Relaxed structures: Hf2Mn3Ga

Biaxial strain was applied to Hf2Mn3Ga in the (0001) plane. Positive strain is tensile. Indices refer to the conventional cell of the ordered crystal (R-3m). On the cubic axes of the simpler crystal in which Mn and Ga aren't told apart, (0001) is of the type {111}. The atoms and the rest of the lattice relaxed, so that the only stress is the imposed one.

Hf2Mn3Ga (R-3m), relaxed in LDA (VASP):
{"group": "R-3m", "cell": {"a": 4.805, "c": 12.284}, "sites": [["Ga", "3a", 0, 0, 0], ["Hf", "6c", 0, 0, 0.3805], ["Mn", "9d", 0, 0.5, 0.5]]}

Hf2Mn3Ga (R-3m), relaxed in mBEEF (VASP):
{"group": "R-3m", "cell": {"a": 4.831, "c": 12.483}, "sites": [["Ga", "3a", 0, 0, 0], ["Hf", "6c", 0, 0, 0.383], ["Mn", "9d", 0, 0.5, 0.5]]}

Hf2Mn3Ga (R-3m), relaxed in HISS (our DFT code):
{"group": "R-3m", "cell": {"a": 4.823, "c": 13.056}, "sites": [["Ga", "3a", 0, 0, 0], ["Hf", "6c", 0, 0, 0.3903], ["Mn", "9d", 0, 0.5, 0.5]]}

Hf2Mn3Ga (R-3m), -0.5% biaxial strain in the (0001) plane, relaxed in r2SCAN (our DFT code):
{"group": "R-3m", "cell": {"a": 4.854, "c": 12.549}, "sites": [["Ga", "3a", 0, 0, 0], ["Hf", "6c", 0, 0, 0.3816], ["Mn", "9d", 0, 0.5, 0.5]]}

Hf2Mn3Ga (R-3m), -0.5% biaxial strain in the (0001) plane, relaxed in PBEsol (our DFT code):
{"group": "R-3m", "cell": {"a": 4.83, "c": 12.446}, "sites": [["Ga", "3a", 0, 0, 0], ["Hf", "6c", 0, 0, 0.3807], ["Mn", "9d", 0, 0.5, 0.5]]}

Hf2Mn3Ga (R-3m), -0.5% biaxial strain in the (0001) plane, relaxed in LDA (VASP):
{"group": "R-3m", "cell": {"a": 4.781, "c": 12.34}, "sites": [["Ga", "3a", 0, 0, 0], ["Hf", "6c", 0, 0, 0.3809], ["Mn", "9d", 0, 0.5, 0.5]]}

Hf2Mn3Ga (R-3m), -0.5% biaxial strain in the (0001) plane, relaxed in mBEEF (VASP):
{"group": "R-3m", "cell": {"a": 4.807, "c": 12.522}, "sites": [["Ga", "3a", 0, 0, 0], ["Hf", "6c", 0, 0, 0.3833], ["Mn", "9d", 0, 0.5, 0.5]]}

Hf2Mn3Ga (R-3m), -0.5% biaxial strain in the (0001) plane, relaxed in HSE06 (our DFT code):
{"group": "R-3m", "cell": {"a": 4.814, "c": 12.884}, "sites": [["Ga", "3a", 0, 0, 0], ["Hf", "6c", 0, 0, 0.3874], ["Mn", "9d", 0, 0.5, 0.5]]}

Hf2Mn3Ga (R-3m), +0.5% biaxial strain in the (0001) plane, relaxed in r2SCAN (our DFT code):
{"group": "R-3m", "cell": {"a": 4.902, "c": 12.45}, "sites": [["Ga", "3a", 0, 0, 0], ["Hf", "6c", 0, 0, 0.3807], ["Mn", "9d", 0, 0.5, 0.5]]}

Hf2Mn3Ga (R-3m), +0.5% biaxial strain in the (0001) plane, relaxed in PBEsol (our DFT code):
{"group": "R-3m", "cell": {"a": 4.879, "c": 12.345}, "sites": [["Ga", "3a", 0, 0, 0], ["Hf", "6c", 0, 0, 0.3799], ["Mn", "9d", 0, 0.5, 0.5]]}

Hf2Mn3Ga (R-3m), +0.5% biaxial strain in the (0001) plane, relaxed in LDA (VASP):
{"group": "R-3m", "cell": {"a": 4.829, "c": 12.23}, "sites": [["Ga", "3a", 0, 0, 0], ["Hf", "6c", 0, 0, 0.3801], ["Mn", "9d", 0, 0.5, 0.5]]}

Hf2Mn3Ga (R-3m), +0.5% biaxial strain in the (0001) plane, relaxed in mBEEF (VASP):
{"group": "R-3m", "cell": {"a": 4.855, "c": 12.444}, "sites": [["Ga", "3a", 0, 0, 0], ["Hf", "6c", 0, 0, 0.3826], ["Mn", "9d", 0, 0.5, 0.5]]}

Hf2Mn3Ga (R-3m), +0.5% biaxial strain in the (0001) plane, relaxed in HSE06 (our DFT code):
{"group": "R-3m", "cell": {"a": 4.863, "c": 12.777}, "sites": [["Ga", "3a", 0, 0, 0], ["Hf", "6c", 0, 0, 0.3867], ["Mn", "9d", 0, 0.5, 0.5]]}

Hf2Mn3Ga (R-3m), +1% biaxial strain in the (0001) plane, relaxed in r2SCAN (our DFT code):
{"group": "R-3m", "cell": {"a": 4.927, "c": 12.404}, "sites": [["Ga", "3a", 0, 0, 0], ["Hf", "6c", 0, 0, 0.3803], ["Mn", "9d", 0, 0.5, 0.5]]}

Hf2Mn3Ga (R-3m), +1% biaxial strain in the (0001) plane, relaxed in PBEsol (our DFT code):
{"group": "R-3m", "cell": {"a": 4.903, "c": 12.296}, "sites": [["Ga", "3a", 0, 0, 0], ["Hf", "6c", 0, 0, 0.3795], ["Mn", "9d", 0, 0.5, 0.5]]}

Hf2Mn3Ga (R-3m), +1% biaxial strain in the (0001) plane, relaxed in LDA (VASP):
{"group": "R-3m", "cell": {"a": 4.853, "c": 12.177}, "sites": [["Ga", "3a", 0, 0, 0], ["Hf", "6c", 0, 0, 0.3796], ["Mn", "9d", 0, 0.5, 0.5]]}

Hf2Mn3Ga (R-3m), +1% biaxial strain in the (0001) plane, relaxed in mBEEF (VASP):
{"group": "R-3m", "cell": {"a": 4.879, "c": 12.405}, "sites": [["Ga", "3a", 0, 0, 0], ["Hf", "6c", 0, 0, 0.3822], ["Mn", "9d", 0, 0.5, 0.5]]}

Hf2Mn3Ga (R-3m), +1% biaxial strain in the (0001) plane, relaxed in HSE06 (our DFT code):
{"group": "R-3m", "cell": {"a": 4.887, "c": 12.726}, "sites": [["Ga", "3a", 0, 0, 0], ["Hf", "6c", 0, 0, 0.3864], ["Mn", "9d", 0, 0.5, 0.5]]}

Hf2Mn3Ga (R-3m), +1% biaxial strain in the (0001) plane, relaxed in HISS (our DFT code):
{"group": "R-3m", "cell": {"a": 4.87, "c": 12.982}, "sites": [["Ga", "3a", 0, 0, 0], ["Hf", "6c", 0, 0, 0.39], ["Mn", "9d", 0, 0.5, 0.5]]}

Hf2Mn3Ga (R-3m), +1% biaxial strain in the (0001) plane, other dimensions held, relaxed in r2SCAN (our DFT code):
{"group": "R-3m", "cell": {"a": 4.927, "c": 12.499}, "sites": [["Ga", "3a", 0, 0, 0], ["Hf", "6c", 0, 0, 0.3808], ["Mn", "9d", 0, 0.5, 0.5]]}

Hf2Mn3Ga (R-3m), +1% biaxial strain in the (0001) plane, other dimensions held, relaxed in PBEsol (our DFT code):
{"group": "R-3m", "cell": {"a": 4.903, "c": 12.395}, "sites": [["Ga", "3a", 0, 0, 0], ["Hf", "6c", 0, 0, 0.38], ["Mn", "9d", 0, 0.5, 0.5]]}

Hf2Mn3Ga (R-3m), +1% biaxial strain in the (0001) plane, other dimensions held, relaxed in LDA (VASP):
{"group": "R-3m", "cell": {"a": 4.853, "c": 12.284}, "sites": [["Ga", "3a", 0, 0, 0], ["Hf", "6c", 0, 0, 0.3802], ["Mn", "9d", 0, 0.5, 0.5]]}

Hf2Mn3Ga (R-3m), +1% biaxial strain in the (0001) plane, other dimensions held, relaxed in mBEEF (VASP):
{"group": "R-3m", "cell": {"a": 4.879, "c": 12.483}, "sites": [["Ga", "3a", 0, 0, 0], ["Hf", "6c", 0, 0, 0.3827], ["Mn", "9d", 0, 0.5, 0.5]]}

Hf2Mn3Ga (R-3m), +1% biaxial strain in the (0001) plane, other dimensions held, relaxed in HSE06 (our DFT code):
{"group": "R-3m", "cell": {"a": 4.887, "c": 12.832}, "sites": [["Ga", "3a", 0, 0, 0], ["Hf", "6c", 0, 0, 0.3871], ["Mn", "9d", 0, 0.5, 0.5]]}
